Relaxed structures: Pt5AlSn

One point defect at a time was put into Pt5AlSn: Pt vacancy (11-fold site); Pt interstitial. The perfect cell has 28 atoms. Its lattice was held, and the atoms relaxed.

Pt5AlSn (P4/mmm), relaxed in PBEsol+SOC (our DFT code):
{"group": "P4/mmm", "cell": {"a": 3.988, "c": 7.062}, "sites": [["Al", "1b", 0, 0, 0.5], ["Pt", "1a", 0, 0, 0], ["Pt", "4i", 0, 0.5, 0.2862], ["Sn", "1c", 0.5, 0.5, 0]]}

Pt5AlSn (P4/mmm), relaxed in SG4 (VASP):
{"group": "P4/mmm", "cell": {"a": 3.985, "c": 7.056}, "sites": [["Al", "1b", 0, 0, 0.5], ["Pt", "1a", 0, 0, 0], ["Pt", "4i", 0, 0.5, 0.2865], ["Sn", "1c", 0.5, 0.5, 0]]}

A neutral Pt vacancy (11-fold site) in Pt5AlSn (P4/mmm), 28-atom cell, relaxed in r2SCAN (our DFT code):
27
Lattice="0 8.0066 0 -8.0066 0 0 4.0033 4.0033 7.1058" pbc="T T T"
Pt 0 4.093 0.029
Pt 0 7.917 0.029
Sn -6.132 2.002 0.134
Sn -1.875 2.002 0.134
Pt -4.003 6.005 1.83
Pt -6.021 3.983 2.043
Pt -1.986 3.983 2.043
Pt -6.021 8.027 2.043
Pt -1.986 8.027 2.043
Pt 0 6.005 2.113
Pt -4.003 2.002 2.18
Al 0 3.819 3.487
Al -4.003 4.113 3.547
Al -4.003 7.897 3.547
Al 0 8.191 3.487
Pt 0 6.005 4.884
Pt -1.986 4.011 5.035
Pt 1.986 4.011 5.035
Pt -1.986 7.999 5.035
Pt 1.986 7.999 5.035
Pt -4.003 10.008 4.985
Pt -4.003 6.005 5.19
Pt 0 10.008 5.22
Pt 0 4.273 7.075
Pt 0 7.736 7.075
Sn -2.006 10.008 7.092
Sn 2.006 10.008 7.092

A neutral Pt vacancy (11-fold site) in Pt5AlSn (P4/mmm), 28-atom cell, relaxed in PBEsol (VASP):
27
Lattice="0 7.9749 0 -7.9749 0 0 3.9874 3.9874 7.0742" pbc="T T T"
Pt 0 4.088 0.027
Pt 0 7.874 0.027
Sn -6.113 1.994 0.143
Sn -1.862 1.994 0.143
Pt -3.987 5.981 1.809
Pt -5.988 3.98 2.026
Pt -1.987 3.98 2.026
Pt -5.988 7.983 2.026
Pt -1.987 7.983 2.026
Pt 0 5.981 2.11
Pt -3.987 1.994 2.169
Al 0 3.776 3.457
Al -3.987 4.108 3.535
Al -3.987 7.855 3.535
Al 0 8.186 3.457
Pt 0 5.981 4.862
Pt -1.974 4.001 5.019
Pt 1.974 4.001 5.019
Pt -1.974 7.961 5.019
Pt 1.974 7.961 5.019
Pt -3.987 9.969 4.96
Pt -3.987 5.981 5.188
Pt 0 9.969 5.214
Pt 0 4.256 7.04
Pt 0 7.706 7.04
Sn -2.001 9.969 7.056
Sn 2.001 9.969 7.056

A neutral Pt vacancy (11-fold site) in Pt5AlSn (P4/mmm), 28-atom cell, relaxed in SG4 (VASP):
27
Lattice="0 7.9706 0 -7.9706 0 0 3.9853 3.9853 7.0562" pbc="T T T"
Pt 0 4.072 0.028
Pt 0 7.884 0.028
Sn -6.101 1.993 0.125
Sn -1.87 1.993 0.125
Pt -3.985 5.978 1.836
Pt -5.981 3.978 2.018
Pt -1.989 3.978 2.018
Pt -5.981 7.978 2.018
Pt -1.989 7.978 2.018
Pt 0 5.978 2.104
Pt -3.985 1.993 2.151
Al 0 3.763 3.44
Al 0 8.193 3.44
Al -3.985 4.088 3.53
Al -3.985 7.868 3.53
Pt 0 5.978 4.856
Pt -1.971 3.998 5.008
Pt 1.971 3.998 5.008
Pt -1.971 7.958 5.008
Pt 1.971 7.958 5.008
Pt -3.985 9.963 4.959
Pt -3.985 5.978 5.154
Pt 0 9.963 5.206
Pt 0 4.232 7.025
Pt 0 7.724 7.025
Sn -2.001 9.963 7.047
Sn 2.001 9.963 7.047

A neutral Pt interstitial in Pt5AlSn (P4/mmm), 28-atom cell, relaxed in r2SCAN (our DFT code):
{"group": "Fmm2", "cell": {"a": 11.323, "b": 14.212, "c": 11.323}, "sites": [["Al", "4a", 0, 0, 0.0198], ["Al", "4a", 0, 0, 0.7475], ["Al", "8d", 0.2471, 0, 0.5189], ["Pt", "4a", 0, 0, 0.2448], ["Pt", "8b", 0.25, 0.25, 0.4945], ["Pt", "8c", 0, 0.2477, 0.7748], ["Pt", "16e", 0.1256, 0.1109, 0.6352], ["Pt", "16e", 0.1267, 0.1038, 0.3845], ["Pt", "16e", 0.1268, 0.1003, 0.8818], ["Pt", "16e", 0.1278, 0.1243, 0.129], ["Sn", "8b", 0.25, 0.25, 0.2604], ["Sn", "8c", 0, 0.2403, 0.5093]]}

A neutral Pt interstitial in Pt5AlSn (P4/mmm), 28-atom cell, relaxed in PBEsol (VASP):
{"group": "Fmm2", "cell": {"a": 11.278, "b": 14.148, "c": 11.278}, "sites": [["Al", "4a", 0, 0, 0.0196], ["Al", "4a", 0, 0, 0.7468], ["Al", "8d", 0.2467, 0, 0.5195], ["Pt", "4a", 0, 0, 0.245], ["Pt", "8b", 0.25, 0.25, 0.4952], ["Pt", "8c", 0, 0.2479, 0.774], ["Pt", "16e", 0.1252, 0.1121, 0.6349], ["Pt", "16e", 0.1265, 0.1039, 0.3843], ["Pt", "16e", 0.127, 0.1007, 0.8817], ["Pt", "16e", 0.1281, 0.124, 0.1298], ["Sn", "8b", 0.25, 0.25, 0.2608], ["Sn", "8c", 0, 0.2419, 0.5086]]}

A neutral Pt interstitial in Pt5AlSn (P4/mmm), 28-atom cell, relaxed in PBEsol+SOC (our DFT code):
{"group": "Fmm2", "cell": {"a": 11.28, "b": 14.123, "c": 11.28}, "sites": [["Al", "4a", 0, 0, 0.0196], ["Al", "4a", 0, 0, 0.7473], ["Al", "8d", 0.2469, 0, 0.5191], ["Pt", "4a", 0, 0, 0.2458], ["Pt", "8b", 0.25, 0.25, 0.496], ["Pt", "8c", 0, 0.2478, 0.7731], ["Pt", "16e", 0.1252, 0.1119, 0.6347], ["Pt", "16e", 0.1268, 0.1043, 0.3842], ["Pt", "16e", 0.1269, 0.1011, 0.8817], ["Pt", "16e", 0.1282, 0.1237, 0.13], ["Sn", "8b", 0.25, 0.25, 0.261], ["Sn", "8c", 0, 0.2423, 0.5083]]}

A neutral Pt interstitial in Pt5AlSn (P4/mmm), 28-atom cell, relaxed in SG4 (VASP):
{"group": "Fmm2", "cell": {"a": 11.272, "b": 14.112, "c": 11.272}, "sites": [["Al", "4a", 0, 0, 0.0195], ["Al", "4a", 0, 0, 0.7475], ["Al", "8d", 0.2471, 0, 0.519], ["Pt", "4a", 0, 0, 0.2455], ["Pt", "8b", 0.25, 0.25, 0.496], ["Pt", "8c", 0, 0.248, 0.773], ["Pt", "16e", 0.1251, 0.1117, 0.6347], ["Pt", "16e", 0.1265, 0.1041, 0.3842], ["Pt", "16e", 0.127, 0.1012, 0.8817], ["Pt", "16e", 0.1283, 0.1236, 0.1301], ["Sn", "8b", 0.25, 0.25, 0.261], ["Sn", "8c", 0, 0.2425, 0.5083]]}
